Relaxed structures: RbKSe5

Films of RbKSe5 with (010) faces were cut to different thicknesses. Each has the bulk's composition, and bare surfaces. Indices refer to the conventional cell of the ordered crystal (Cm). The in-plane lattice was held at the bulk's, and all atoms relaxed.

RbKSe5 (Cm), relaxed in r2SCAN+D3(BJ):
{"group": "Cm", "cell": {"a": 10.71, "b": 8.332, "c": 5.134, "beta": 116.33}, "sites": [["K", "2a", 0.1315, 0.5, 0.2778], ["Rb", "2a", 0.4975, 0.5, 0.994], ["Se", "2a", 0.315, 0, 0.6352], ["Se", "4b", 0.2307, 0.2326, 0.8882], ["Se", "4b", 0.3977, 0.2293, 0.3808]]}

The (010) surface of RbKSe5 (Cm), 8.4 Å film, relaxed in HSE06:
14
Lattice="9.872 -0.0913 0 -0.2117 5.195 0 0 0 21.033" pbc="T T F"
Se 2.377 0.736 6.625
Se 0.889 2.526 6.711
Rb 4.725 2.485 8.422
Se 1.627 4.251 8.424
K 8.841 0.739 8.774
Se 5.823 5.043 10.358
Se 7.494 3.371 10.462
Se 2.664 0.819 10.571
Se 0.993 2.491 10.675
K 3.799 3.382 12.258
Se 6.669 1.608 12.609
Rb 9.555 5.037 12.611
Se 5.719 5.078 14.322
Se 7.207 3.288 14.408

The (010) surface of RbKSe5 (Cm), 8.4 Å film, relaxed in PBEsol:
14
Lattice="9.3396 0.0012 0 -0.1517 5.1416 0 0 0 21.033" pbc="T T F"
Se 2.278 0.699 6.642
Se 0.862 2.549 6.727
Rb 4.506 2.537 8.361
Se 1.586 4.213 8.543
K 8.35 0.793 8.699
Se 5.474 5.075 10.362
Se 7.19 3.389 10.452
Se 2.596 0.818 10.581
Se 0.88 2.504 10.67
K 3.605 3.363 12.334
Se 6.331 1.643 12.49
Rb 9.1 5.108 12.672
Se 5.456 5.121 14.306
Se 6.872 3.27 14.391

The (010) surface of RbKSe5 (Cm), 8.4 Å film, relaxed in r2SCAN:
14
Lattice="9.7541 -0.091 0 -0.2092 5.179 0 0 0 21.033" pbc="T T F"
Se 2.347 0.723 6.597
Se 0.873 2.521 6.688
Rb 4.656 2.491 8.381
Se 1.609 4.231 8.458
K 8.751 0.73 8.745
Se 5.737 5.033 10.335
Se 7.425 3.363 10.433
Se 2.652 0.819 10.6
Se 0.965 2.489 10.698
K 3.769 3.365 12.288
Se 6.59 1.596 12.575
Rb 9.428 5.035 12.652
Se 5.646 5.065 14.345
Se 7.119 3.267 14.436

The (010) surface of RbKSe5 (Cm), 8.4 Å film, relaxed in r2SCAN+D3(BJ):
14
Lattice="9.602 -0.0424 0 -0.1808 5.1321 0 0 0 21.033" pbc="T T F"
Se 2.329 0.716 6.606
Se 0.852 2.509 6.697
Rb 4.631 2.502 8.356
Se 1.603 4.2 8.473
K 8.591 0.761 8.738
Se 5.641 5.018 10.337
Se 7.354 3.371 10.445
Se 2.643 0.826 10.588
Se 0.93 2.473 10.696
K 3.7 3.349 12.295
Se 6.495 1.612 12.56
Rb 9.342 5.047 12.677
Se 5.563 5.054 14.336
Se 7.04 3.261 14.427

The (010) surface of RbKSe5 (Cm), 12.6 Å film, relaxed in HSE06:
21
Lattice="9.872 -0.0913 0 -0.2117 5.195 0 0 0 25.2273" pbc="T T F"
Se 2.078 0.795 6.31
Se 0.557 2.55 6.457
Se 1.509 4.274 8.12
Rb 4.483 2.537 8.166
K 8.868 0.789 8.798
Se 2.751 0.655 10.224
Se 5.801 4.832 10.312
Se 1.285 2.49 10.377
Se 7.57 3.325 10.74
Se 6.945 1.98 12.614
K 3.718 3.357 12.614
Rb 0.164 5.162 12.614
Se 7.57 3.325 14.488
Se 1.285 2.49 14.851
Se 5.801 4.832 14.916
Se 2.751 0.655 15.003
K 8.868 0.789 16.43
Rb 4.483 2.537 17.061
Se 1.509 4.274 17.107
Se 0.557 2.55 18.77
Se 2.078 0.795 18.917

The (010) surface of RbKSe5 (Cm), 12.6 Å film, relaxed in PBEsol:
21
Lattice="9.3396 0.0012 0 -0.1517 5.1416 0 0 0 25.2273" pbc="T T F"
Se 2.175 0.811 6.5
Se 0.676 2.588 6.61
Rb 4.441 2.59 8.409
Se 1.547 4.23 8.363
K 8.331 0.766 8.757
Se 2.671 0.754 10.44
Se 1.028 2.489 10.46
Se 7.144 3.312 10.702
Se 5.466 5.049 10.651
Se 6.401 1.657 12.614
K 3.43 3.278 12.614
Rb 0.016 5.083 12.614
Se 7.144 3.312 14.526
Se 5.466 5.049 14.576
Se 2.671 0.754 14.787
Se 1.028 2.489 14.767
K 8.331 0.766 16.47
Rb 4.441 2.59 16.818
Se 1.547 4.23 16.864
Se 0.676 2.588 18.617
Se 2.175 0.811 18.727

The (010) surface of RbKSe5 (Cm), 12.6 Å film, relaxed in r2SCAN:
21
Lattice="9.7541 -0.091 0 -0.2092 5.179 0 0 0 25.2273" pbc="T T F"
Se 2.22 0.822 6.428
Se 0.683 2.563 6.553
Se 1.557 4.242 8.276
Rb 4.544 2.602 8.373
K 8.75 0.676 8.774
Se 2.738 0.762 10.418
Se 1.112 2.478 10.448
Se 5.731 4.992 10.619
Se 7.379 3.282 10.684
Se 6.684 1.618 12.614
K 3.561 3.292 12.614
Rb -0.007 5.076 12.614
Se 7.379 3.282 14.543
Se 5.731 4.992 14.608
Se 2.738 0.762 14.809
Se 1.112 2.478 14.78
K 8.75 0.676 16.453
Rb 4.544 2.602 16.854
Se 1.557 4.242 16.951
Se 0.683 2.563 18.674
Se 2.22 0.822 18.8

The (010) surface of RbKSe5 (Cm), 12.6 Å film, relaxed in r2SCAN+D3(BJ):
21
Lattice="9.602 -0.0424 0 -0.1808 5.1321 0 0 0 25.2273" pbc="T T F"
Se 2.205 0.821 6.471
Se 0.666 2.557 6.605
Se 1.556 4.21 8.333
Rb 4.537 2.586 8.383
K 8.581 0.706 8.787
Se 2.731 0.778 10.453
Se 1.07 2.461 10.478
Se 5.638 4.98 10.627
Se 7.306 3.283 10.692
Se 6.591 1.635 12.614
K 3.51 3.289 12.614
Rb 0.014 5.04 12.614
Se 7.306 3.283 14.535
Se 5.638 4.98 14.6
Se 1.07 2.461 14.75
Se 2.731 0.778 14.775
K 8.581 0.706 16.44
Rb 4.537 2.586 16.845
Se 1.556 4.21 16.894
Se 0.666 2.557 18.622
Se 2.205 0.821 18.757

The (010) surface of RbKSe5 (Cm), 16.8 Å film, relaxed in HSE06:
28
Lattice="9.872 -0.0913 0 -0.2117 5.195 0 0 0 29.4217" pbc="T T F"
Se 2.134 0.804 6.365
Se 0.654 2.59 6.547
Rb 4.556 2.471 8.184
Se 1.513 4.224 8.231
K 8.824 0.727 8.718
Se 5.739 4.899 10.221
Se 2.717 0.821 10.385
Se 1.097 2.536 10.387
Se 7.463 3.314 10.551
Se 6.825 1.821 12.408
K 3.63 3.419 12.443
Rb -0.036 5.188 12.603
Se 7.496 3.216 14.269
Se 5.9 4.918 14.472
Se 1.07 2.366 14.95
Se 2.665 0.664 15.152
Rb 5.006 2.545 16.819
K 8.672 0.776 16.979
Se 1.784 4.464 17.013
Se 2.633 0.762 18.871
Se 7.547 3.372 19.037
Se 5.927 5.087 19.034
Se 0.908 2.347 19.2
K 3.782 3.37 20.704
Se 6.555 1.581 21.191
Rb 9.386 5.023 21.238
Se 5.484 5.142 22.875
Se 6.964 3.356 23.057

The (010) surface of RbKSe5 (Cm), 16.8 Å film, relaxed in PBEsol:
28
Lattice="9.3396 0.0012 0 -0.1517 5.1416 0 0 0 29.4217" pbc="T T F"
Se 2.186 0.795 6.543
Se 0.712 2.595 6.653
Rb 4.435 2.567 8.404
Se 1.54 4.236 8.42
K 8.309 0.784 8.74
Se 2.63 0.789 10.504
Se 0.964 2.511 10.518
Se 7.132 3.36 10.59
Se 5.416 5.058 10.553
Se 6.387 1.643 12.515
K 3.401 3.292 12.612
Rb -0.045 5.123 12.643
Se 7.142 3.284 14.415
Se 5.537 5.044 14.418
Se 2.548 0.713 15.007
Se 0.943 2.473 15.003
K 8.147 0.721 16.81
Rb 4.701 2.552 16.779
Se 1.641 4.213 16.907
Se 2.538 0.789 18.832
Se 0.822 2.487 18.869
Se 7.224 3.361 18.918
Se 5.557 5.082 18.904
K 3.564 3.355 20.682
Se 6.285 1.666 21.001
Rb 9.029 5.139 21.018
Se 5.458 0.024 22.769
Se 6.78 3.366 22.879

The (010) surface of RbKSe5 (Cm), 16.8 Å film, relaxed in r2SCAN:
28
Lattice="9.7541 -0.091 0 -0.2092 5.179 0 0 0 29.4217" pbc="T T F"
Se 2.234 0.811 6.464
Se 0.723 2.575 6.593
Se 1.552 4.245 8.328
Rb 4.554 2.551 8.36
K 8.717 0.702 8.742
Se 2.699 0.809 10.49
Se 1.04 2.5 10.498
Se 7.359 3.332 10.532
Se 5.671 5.004 10.491
Se 6.663 1.596 12.498
K 3.538 3.315 12.575
Rb -0.1 5.126 12.618
Se 7.376 3.258 14.401
Se 5.787 4.996 14.409
Se 2.604 0.714 15.021
Se 1.014 2.452 15.013
K 8.519 0.68 16.847
Rb 4.882 2.491 16.803
Se 1.681 4.231 16.924
Se 2.587 0.788 18.89
Se 0.899 2.46 18.931
Se 7.471 3.353 18.932
Se 5.812 5.044 18.923
K 3.736 3.337 20.68
Rb 9.536 -0.084 21.061
Se 6.534 1.61 21.094
Se 5.496 5.119 22.828
Se 7.006 3.355 22.958

The (010) surface of RbKSe5 (Cm), 16.8 Å film, relaxed in r2SCAN+D3(BJ):
28
Lattice="9.602 -0.0424 0 -0.1808 5.1321 0 0 0 29.4217" pbc="T T F"
Se 2.206 0.815 6.535
Se 0.694 2.575 6.671
Rb 4.533 2.549 8.4
Se 1.545 4.216 8.411
K 8.548 0.734 8.785
Se 2.695 0.818 10.55
Se 5.583 4.991 10.544
Se 1.007 2.482 10.552
Se 7.287 3.331 10.581
Se 6.573 1.611 12.541
K 3.489 3.301 12.616
Rb -0.064 5.078 12.643
Se 7.314 3.26 14.436
Se 5.704 4.98 14.443
Se 2.603 0.715 14.985
Se 0.993 2.435 14.979
K 8.38 0.713 16.806
Rb 4.827 2.491 16.778
Se 1.681 4.198 16.881
Se 2.577 0.786 18.84
Se 0.873 2.446 18.878
Se 7.406 3.363 18.872
Se 5.717 5.027 18.869
K 3.657 3.321 20.637
Rb 9.424 -0.039 21.021
Se 6.436 1.629 21.011
Se 5.585 -0.012 22.751
Se 6.917 3.36 22.886

The (010) surface of RbKSe5 (Cm), 21.0 Å film, relaxed in HSE06:
35
Lattice="9.872 -0.0913 0 -0.2117 5.195 0 0 0 33.6161" pbc="T T F"
Se 2.11 0.823 6.294
Se 0.622 2.602 6.475
Rb 4.525 2.518 8.134
Se 1.49 4.22 8.16
K 8.8 0.72 8.65
Se 5.725 4.92 10.23
Se 2.726 0.823 10.312
Se 1.095 2.526 10.29
Se 7.421 3.299 10.524
Se 6.795 1.8 12.384
K 3.591 3.414 12.42
Rb -0.042 5.136 12.488
Se 7.486 3.225 14.244
Se 5.889 4.929 14.455
Se 0.992 2.365 14.739
Se 2.657 0.725 14.95
K 8.669 0.799 16.808
Rb 4.921 2.584 16.808
Se 1.785 4.463 16.808
Se 2.657 0.725 18.666
Se 0.992 2.365 18.877
Se 5.889 4.929 19.161
Se 7.486 3.225 19.372
Rb -0.042 5.136 21.128
Se 6.795 1.8 21.232
K 3.591 3.414 21.196
Se 7.421 3.299 23.092
Se 2.726 0.823 23.304
Se 1.095 2.526 23.327
Se 5.725 4.92 23.386
K 8.8 0.72 24.966
Rb 4.525 2.518 25.483
Se 1.49 4.22 25.456
Se 0.622 2.602 27.141
Se 2.11 0.823 27.322

The (010) surface of RbKSe5 (Cm), 21.0 Å film, relaxed in PBEsol:
35
Lattice="9.3396 0.0012 0 -0.1517 5.1416 0 0 0 33.6161" pbc="T T F"
Se 2.172 0.808 6.528
Se 0.69 2.601 6.637
Rb 4.418 2.584 8.411
Se 1.526 4.243 8.401
K 8.298 0.787 8.742
Se 2.621 0.79 10.487
Se 0.961 2.515 10.498
Se 7.113 3.359 10.62
Se 5.411 5.071 10.595
Se 6.375 1.648 12.548
K 3.382 3.299 12.623
Rb -0.054 5.113 12.626
Se 7.14 3.301 14.46
Se 5.516 5.055 14.461
Se 2.565 0.758 14.902
Se 0.903 2.469 14.903
K 8.149 0.695 16.808
Rb 4.676 2.578 16.808
Se 1.65 4.204 16.808
Se 2.565 0.758 18.714
Se 0.903 2.469 18.713
Se 7.14 3.301 19.156
Se 5.516 5.055 19.155
K 3.382 3.299 20.993
Rb -0.054 5.113 20.99
Se 6.375 1.648 21.068
Se 7.113 3.359 22.996
Se 5.411 5.071 23.021
Se 2.621 0.79 23.129
Se 0.961 2.515 23.118
K 8.298 0.787 24.874
Rb 4.418 2.584 25.205
Se 1.526 4.243 25.215
Se 0.69 2.601 26.979
Se 2.172 0.808 27.088

The (010) surface of RbKSe5 (Cm), 21.0 Å film, relaxed in r2SCAN:
35
Lattice="9.7541 -0.091 0 -0.2092 5.179 0 0 0 33.6161" pbc="T T F"
Se 2.227 0.825 6.434
Se 0.705 2.58 6.558
Se 1.539 4.253 8.291
Rb 4.532 2.583 8.36
K 8.709 0.701 8.724
Se 2.687 0.807 10.45
Se 1.037 2.504 10.457
Se 7.34 3.334 10.549
Se 5.669 5.024 10.543
Se 6.648 1.589 12.523
K 3.505 3.317 12.582
Rb -0.107 5.109 12.584
Se 7.376 3.285 14.449
Se 5.764 5.012 14.44
Se 2.617 0.765 14.881
Se 0.966 2.448 14.886
K 8.535 0.624 16.808
Rb 4.833 2.532 16.808
Se 1.686 4.218 16.808
Se 2.617 0.765 18.735
Se 0.966 2.448 18.73
Se 7.376 3.285 19.167
Se 5.764 5.012 19.176
K 3.505 3.317 21.034
Rb -0.107 5.109 21.032
Se 6.648 1.589 21.094
Se 7.34 3.334 23.067
Se 5.669 5.024 23.074
Se 2.687 0.807 23.166
Se 1.037 2.504 23.159
K 8.709 0.701 24.892
Rb 4.532 2.583 25.256
Se 1.539 4.253 25.325
Se 0.705 2.58 27.058
Se 2.227 0.825 27.182

The (010) surface of RbKSe5 (Cm), 21.0 Å film, relaxed in r2SCAN+D3(BJ):
35
Lattice="9.602 -0.0424 0 -0.1808 5.1321 0 0 0 33.6161" pbc="T T F"
Se 2.19 0.834 6.528
Se 0.667 2.585 6.66
Rb 4.508 2.582 8.42
Se 1.526 4.227 8.397
K 8.532 0.738 8.794
Se 2.683 0.82 10.534
Se 1.002 2.487 10.535
Se 7.266 3.335 10.619
Se 5.578 5.012 10.614
Se 6.556 1.601 12.586
K 3.46 3.306 12.641
Rb -0.073 5.067 12.634
Se 7.317 3.283 14.505
Se 5.686 4.992 14.494
Se 2.615 0.759 14.888
Se 0.949 2.428 14.894
K 8.396 0.656 16.808
Rb 4.794 2.517 16.808
Se 1.692 4.185 16.808
Se 2.615 0.759 18.728
Se 0.949 2.428 18.722
Se 7.317 3.283 19.112
Se 5.686 4.992 19.122
Se 6.556 1.601 21.03
K 3.46 3.306 20.975
Rb -0.073 5.067 20.982
Se 7.266 3.335 22.997
Se 5.578 5.012 23.002
Se 2.683 0.82 23.082
Se 1.002 2.487 23.081
K 8.532 0.738 24.823
Rb 4.508 2.582 25.196
Se 1.526 4.227 25.22
Se 0.667 2.585 26.956
Se 2.19 0.834 27.088
